Relaxed structures: RbCuCl3

One point defect at a time was put into RbCuCl3: Cu vacancy (site 1 of 2); Rb vacancy; Li interstitial. The perfect cell has 40 atoms. Its lattice was held, and the atoms relaxed.

RbCuCl3 (C2/c), spin-polarized, relaxed in r2SCAN:
{"group": "C2/c", "cell": {"a": 12.108, "b": 6.941, "c": 12.365, "beta": 91.66}, "sites": [["Cl", "8f", 0.073, 0.191, 0.6406], ["Cl", "8f", 0.0844, 0.2795, 0.1473], ["Cl", "8f", 0.162, 0.0213, 0.4111], ["Cu", "4a", 0, 0, 0], ["Cu", "4e", 0, 0.0505, 0.25], ["Rb", "8f", 0.1665, 0.4751, 0.8728]]}

RbCuCl3 (C2/c), spin-polarized, relaxed in r2SCAN+D3(BJ):
{"group": "C2/c", "cell": {"a": 11.965, "b": 6.856, "c": 12.158, "beta": 90.89}, "sites": [["Cl", "8f", 0.0744, 0.1993, 0.6386], ["Cl", "8f", 0.0847, 0.278, 0.1444], ["Cl", "8f", 0.164, 0.0193, 0.4068], ["Cu", "4a", 0, 0, 0], ["Cu", "4e", 0, 0.0456, 0.25], ["Rb", "8f", 0.1667, 0.478, 0.8734]]}

A neutral Cu vacancy (site 1 of 2) in RbCuCl3 (C2/c), 40-atom cell, spin-polarized, relaxed in r2SCAN:
{"group": "P-1", "cell": {"a": 6.941, "b": 6.978, "c": 24.729, "alpha": 91.44, "beta": 90.0, "gamma": 119.82}, "sites": [["Cl", "2i", 0.1203, 0.8516, 0.4304], ["Cl", "2i", 0.1291, 0.8698, 0.9263], ["Cl", "2i", 0.1412, 0.323, 0.4551], ["Cl", "2i", 0.1802, 0.3243, 0.7069], ["Cl", "2i", 0.1819, 0.3306, 0.2086], ["Cl", "2i", 0.1833, 0.8301, 0.1696], ["Cl", "2i", 0.1959, 0.4101, 0.9376], ["Cl", "2i", 0.1976, 0.8382, 0.6755], ["Cl", "2i", 0.2619, 0.1453, 0.8202], ["Cl", "2i", 0.2651, 0.143, 0.321], ["Cl", "2i", 0.3294, 0.1568, 0.0745], ["Cl", "2i", 0.3619, 0.1728, 0.5727], ["Cu", "1b", 0, 0, 0.5], ["Cu", "2i", 0.0014, 0.9935, 0.7489], ["Cu", "2i", 0.0168, 0.9647, 0.1177], ["Cu", "2i", 0.0499, 0.0052, 0.6247], ["Rb", "2i", 0.3045, 0.6585, 0.317], ["Rb", "2i", 0.3096, 0.6669, 0.8198], ["Rb", "2i", 0.3373, 0.6467, 0.0579], ["Rb", "2i", 0.3577, 0.6699, 0.5628]]}

A neutral Cu vacancy (site 1 of 2) in RbCuCl3 (C2/c), 40-atom cell, spin-polarized, relaxed in PBEsol:
{"group": "P-1", "cell": {"a": 6.845, "b": 6.89, "c": 24.552, "alpha": 91.29, "beta": 90.0, "gamma": 119.78}, "sites": [["Cl", "2i", 0.1208, 0.8523, 0.431], ["Cl", "2i", 0.1282, 0.8687, 0.926], ["Cl", "2i", 0.1421, 0.3253, 0.4549], ["Cl", "2i", 0.1812, 0.3278, 0.7059], ["Cl", "2i", 0.1848, 0.3312, 0.2097], ["Cl", "2i", 0.1892, 0.8252, 0.168], ["Cl", "2i", 0.1995, 0.838, 0.6751], ["Cl", "2i", 0.2039, 0.4131, 0.9363], ["Cl", "2i", 0.2569, 0.1453, 0.8188], ["Cl", "2i", 0.2644, 0.141, 0.3215], ["Cl", "2i", 0.3405, 0.1703, 0.0761], ["Cl", "2i", 0.3656, 0.1749, 0.5725], ["Cu", "1b", 0, 0, 0.5], ["Cu", "2i", 0.0031, 0.9943, 0.7476], ["Cu", "2i", 0.021, 0.9647, 0.1178], ["Cu", "2i", 0.0508, 0.0059, 0.6242], ["Rb", "2i", 0.3046, 0.6671, 0.8191], ["Rb", "2i", 0.3056, 0.6575, 0.3168], ["Rb", "2i", 0.3367, 0.6498, 0.0567], ["Rb", "2i", 0.3565, 0.6687, 0.5625]]}

A neutral Cu vacancy (site 1 of 2) in RbCuCl3 (C2/c), 40-atom cell, spin-polarized, relaxed in r2SCAN+D3(BJ):
{"group": "P-1", "cell": {"a": 6.856, "b": 6.895, "c": 24.315, "alpha": 90.77, "beta": 90.0, "gamma": 119.81}, "sites": [["Cl", "2i", 0.1248, 0.8491, 0.4308], ["Cl", "2i", 0.1337, 0.8639, 0.9284], ["Cl", "2i", 0.1437, 0.3265, 0.453], ["Cl", "2i", 0.1782, 0.8292, 0.1708], ["Cl", "2i", 0.1787, 0.3341, 0.2057], ["Cl", "2i", 0.1842, 0.3282, 0.7056], ["Cl", "2i", 0.1966, 0.4067, 0.9383], ["Cl", "2i", 0.1986, 0.8369, 0.6771], ["Cl", "2i", 0.2709, 0.1442, 0.3191], ["Cl", "2i", 0.2747, 0.1482, 0.8205], ["Cl", "2i", 0.3294, 0.1605, 0.073], ["Cl", "2i", 0.3627, 0.1733, 0.5715], ["Cu", "1b", 0, 0, 0.5], ["Cu", "2i", 0.0043, 0.9944, 0.7501], ["Cu", "2i", 0.0111, 0.9655, 0.1166], ["Cu", "2i", 0.0478, 0.0054, 0.6252], ["Rb", "2i", 0.3049, 0.6583, 0.3161], ["Rb", "2i", 0.3174, 0.6696, 0.8185], ["Rb", "2i", 0.3377, 0.6532, 0.0582], ["Rb", "2i", 0.3562, 0.6693, 0.5627]]}

A neutral Rb vacancy in RbCuCl3 (C2/c), 40-atom cell, spin-polarized, relaxed in r2SCAN:
39
Lattice="0 -6.9407 0 6.0537 3.4704 -0.0543 -0.4958 0 24.7242" pbc="T T T"
Cl 4.046 -3.346 1.018
Rb 3.984 0.151 1.526
Cl 0.822 -1.35 1.716
Cl 0.958 -5.036 1.805
Cu 5.947 -3.151 3.027
Cl 4.883 -1.562 4.282
Cl 4.989 2.116 4.35
Rb 1.851 -3.314 4.545
Cl 1.751 0.099 5.135
Cu 5.777 -3.521 6.122
Cl 3.782 -3.656 7.187
Cl 0.551 -5.731 7.96
Rb 3.664 -0.251 7.977
Cl 0.663 -1.983 8.06
Cu 5.814 3.065 9.287
Cl 4.816 1.533 10.53
Cl 4.998 -2.263 10.616
Cl 1.831 -0.18 11.196
Cu -0.049 0.031 12.395
Cl 4.096 -3.227 13.589
Rb 3.938 0.249 13.714
Cl 0.814 -1.27 14.136
Cl 0.917 -4.962 14.238
Cu -0.217 -6.54 15.447
Cl 4.743 -1.463 16.663
Cl 4.863 2.183 16.745
Rb 1.723 -3.219 16.928
Cl 1.59 0.225 17.373
Cu 5.681 -3.431 18.475
Cl 3.701 -3.585 19.585
Rb 3.658 -0.143 20.035
Cl 0.491 -5.589 20.258
Cl 0.631 -1.907 20.313
Cu -0.417 -0.334 21.615
Cl 4.575 1.533 22.806
Cl 4.712 -2.14 22.922
Rb 1.551 -3.638 23.101
Cl 1.481 -0.154 23.596
Cu 5.549 -3.475 24.657

A neutral Rb vacancy in RbCuCl3 (C2/c), 40-atom cell, spin-polarized, relaxed in PBEsol:
39
Lattice="0 -6.8445 0 5.98 3.4223 -0.0448 -0.4523 0 24.5481" pbc="T T T"
Cu 5.969 -3.424 -0.045
Cl 3.986 -3.28 1.035
Rb 3.932 0.162 1.527
Cl 0.805 -1.308 1.724
Cl 0.958 -4.927 1.814
Cu 5.875 -3.077 3.023
Cl 4.814 -1.5 4.26
Cl 4.947 2.114 4.35
Rb 1.834 -3.256 4.545
Cl 1.757 0.122 5.089
Cu 5.741 -3.476 6.106
Cl 3.751 -3.598 7.151
Rb 3.649 -0.231 7.839
Cl 0.561 -5.644 7.894
Cl 0.698 -1.985 7.951
Cu 5.742 2.981 9.199
Cl 4.742 1.429 10.416
Cl 4.904 -2.264 10.535
Cl 1.764 -0.11 11.129
Cu -0.133 0.03 12.275
Cl 3.931 -3.219 13.378
Rb 3.865 0.233 13.616
Cl 0.736 -1.207 13.96
Cl 0.886 -4.852 14.139
Cu -0.204 -6.421 15.323
Cl 4.737 -1.431 16.55
Cl 4.904 2.179 16.614
Rb 1.77 -3.213 16.841
Cl 1.715 0.181 17.334
Cu -0.265 0.027 18.404
Cl 3.734 -3.561 19.445
Rb 3.668 -0.164 19.939
Cl 0.544 -5.532 20.144
Cl 0.69 -1.921 20.223
Cu -0.369 -0.347 21.477
Cl 4.551 1.496 22.679
Cl 4.7 -2.118 22.779
Rb 1.574 -3.591 22.97
Cl 1.517 -0.152 23.458

A neutral Rb vacancy in RbCuCl3 (C2/c), 40-atom cell, spin-polarized, relaxed in r2SCAN+D3(BJ):
39
Lattice="0 -6.8562 0 5.9825 3.4281 -0.013 -0.3249 0 24.3131" pbc="T T T"
Cl 3.981 -3.317 1.084
Rb 3.942 0.131 1.528
Cl 0.839 -1.386 1.672
Cl 0.963 -4.98 1.752
Cu 5.901 -3.143 3.024
Cl 4.846 -1.551 4.282
Cl 4.95 2.036 4.343
Rb 1.86 -3.298 4.512
Cl 1.798 0.089 4.999
Cu 5.766 -3.48 6.067
Cl 3.781 -3.6 7.158
Cl 0.627 -5.585 7.796
Rb 3.7 -0.212 7.84
Cl 0.738 -1.941 7.889
Cu 5.816 3.075 9.164
Cl 4.83 1.54 10.424
Cl 5.003 -2.156 10.495
Cl 1.905 -0.159 10.967
Cu 0.019 0.016 12.167
Cl 4.101 -3.217 13.433
Rb 3.981 0.212 13.504
Cl 0.901 -1.312 13.873
Cl 0.999 -4.915 13.966
Cu -0.116 -6.497 15.187
Cl 4.785 -1.458 16.454
Cl 4.899 2.095 16.527
Rb 1.813 -3.208 16.67
Cl 1.704 0.203 17.041
Cu 5.732 -3.396 18.212
Cl 3.76 -3.533 19.341
Rb 3.739 -0.125 19.733
Cl 0.631 -5.469 19.904
Cl 0.761 -1.877 19.952
Cu -0.27 -0.299 21.261
Cl 4.665 1.524 22.501
Cl 4.79 -2.059 22.6
Rb 1.683 -3.575 22.751
Cl 1.643 -0.136 23.166
Cu 5.647 -3.43 24.292

A neutral Li interstitial in RbCuCl3 (C2/c), 40-atom cell, spin-polarized, relaxed in r2SCAN (doubtful: the cell, or its vacuum, may be too small for this result):
41
Lattice="0 -6.9407 0 6.0537 3.4704 -0.0543 -0.4958 0 24.7242" pbc="T T T"
Cu 0.644 -0.225 0.021
Rb 4.861 -0.192 0.909
Cl 4.721 -3.72 1.076
Cl 1.55 -1.83 1.456
Cl 1.662 -5.37 1.916
Cu 2.261 -0.248 3.085
Li 5.095 -3.335 3.341
Cl 4.013 -1.345 4.008
Cl 4.232 1.979 4.804
Rb 1.181 -3.401 4.905
Cl 0.98 0.151 4.987
Cu 5.14 -3.556 6.356
Cl 3.172 -3.423 7.574
Cl 0.049 -5.415 7.811
Rb 3.236 0.072 7.828
Cl 0.244 -1.737 8.044
Cu 5.355 -3.567 9.292
Cl 4.611 -1.864 10.7
Cl 4.438 1.78 10.668
Rb 1.475 -3.389 10.851
Cl 1.413 0.088 11.144
Cu 5.548 -3.264 12.33
Cl 3.633 -3.126 13.575
Rb 3.586 0.326 13.89
Cl 0.45 -1.166 14.017
Cl 0.605 -4.829 14.141
Cu 5.702 -2.971 15.402
Cl 4.746 -1.391 16.757
Cl 4.907 2.266 16.796
Rb 1.775 -3.174 16.929
Cl 1.709 0.306 17.302
Cu -0.199 -6.839 18.539
Cl 3.93 -3.531 19.7
Rb 3.884 -0.077 19.911
Cl 0.913 -1.87 20.158
Cl 0.741 -5.536 20.253
Cu -0.04 -0.349 21.582
Cl 5.032 1.441 22.723
Rb 2.092 -3.684 23.005
Cl 5.247 -2.226 23.087
Cl 2.015 -0.266 23.431

A neutral Li interstitial in RbCuCl3 (C2/c), 40-atom cell, spin-polarized, relaxed in PBEsol (doubtful: the cell, or its vacuum, may be too small for this result):
41
Lattice="0 -6.8445 0 5.98 3.4223 -0.0448 -0.4523 0 24.5481" pbc="T T T"
Rb 4.741 -0.174 0.893
Cl 4.545 -3.688 1.013
Cl 1.47 -1.751 1.457
Cl 1.413 -5.281 2.075
Cu 2.164 -0.274 3.098
Li 5.234 -3.157 3.207
Cl 3.986 -1.264 3.924
Cl 4.329 2.049 4.712
Rb 1.258 -3.327 4.872
Cl 1.119 0.176 5.089
Cu 5.174 -3.505 6.346
Cl 3.191 -3.409 7.503
Cl 0.089 -5.351 7.806
Rb 3.241 0.06 7.85
Cl 0.3 -1.75 8.027
Cu 5.323 -3.545 9.267
Cl 4.386 1.72 10.616
Cl 4.561 -1.857 10.65
Rb 1.472 -3.353 10.836
Cl 1.424 0.079 11.082
Cu 5.491 -3.231 12.266
Cl 3.589 -3.097 13.504
Rb 3.55 0.305 13.819
Cl 0.455 -1.172 13.915
Cl 0.625 -4.761 14.045
Cu 5.659 -2.945 15.303
Cl 4.708 -1.374 16.645
Cl 4.887 2.21 16.688
Rb 1.791 -3.153 16.815
Cl 1.739 0.285 17.161
Cu -0.159 0.089 18.394
Cl 3.901 -3.494 19.556
Rb 3.873 -0.08 19.738
Cl 0.953 -1.859 20.004
Cl 0.76 -5.452 20.078
Cu -0.034 -0.341 21.389
Cl 4.987 1.4 22.55
Rb 2.08 -3.619 22.752
Cl 5.157 -2.188 22.882
Cl 1.972 -0.231 23.277
Cu 0.067 -0.263 24.492

A neutral Li interstitial in RbCuCl3 (C2/c), 40-atom cell, spin-polarized, relaxed in r2SCAN+D3(BJ) (doubtful: the cell, or its vacuum, may be too small for this result):
41
Lattice="0 -6.8562 0 5.9825 3.4281 -0.013 -0.3249 0 24.3131" pbc="T T T"
Cu 0.659 -0.224 0.005
Rb 4.827 -0.198 0.936
Cl 4.662 -3.698 1.086
Cl 1.573 -1.836 1.429
Cl 1.654 -5.308 1.883
Cu 2.281 -0.261 3.051
Li 5.092 -3.317 3.315
Cl 4.008 -1.358 4.007
Cl 4.171 1.928 4.747
Rb 1.158 -3.366 4.843
Cl 0.997 0.123 4.935
Cu 5.065 -3.502 6.29
Cl 3.111 -3.373 7.508
Cl 0.039 -5.291 7.673
Rb 3.191 0.083 7.748
Cl 0.24 -1.708 7.917
Cu 5.301 -3.482 9.196
Cl 4.558 -1.772 10.598
Cl 4.399 1.785 10.578
Rb 1.478 -3.307 10.727
Cl 1.445 0.128 10.902
Cu 5.537 -3.209 12.171
Cl 3.65 -3.097 13.461
Cl 0.549 -1.211 13.742
Rb 3.627 0.308 13.701
Cl 0.686 -4.781 13.87
Cu 5.752 -2.98 15.18
Cl 4.837 -1.4 16.561
Cl 4.975 2.164 16.567
Rb 1.898 -3.167 16.653
Cl 1.859 0.272 16.943
Cu -0.036 0.098 18.209
Cl 4.042 -3.485 19.447
Rb 4.011 -0.065 19.608
Cl 1.093 -1.843 19.781
Cl 0.931 -5.418 19.873
Cu 0.148 -0.319 21.197
Cl 5.18 1.422 22.392
Rb 2.257 -3.632 22.623
Cl 5.363 -2.157 22.729
Cl 2.205 -0.241 23.012
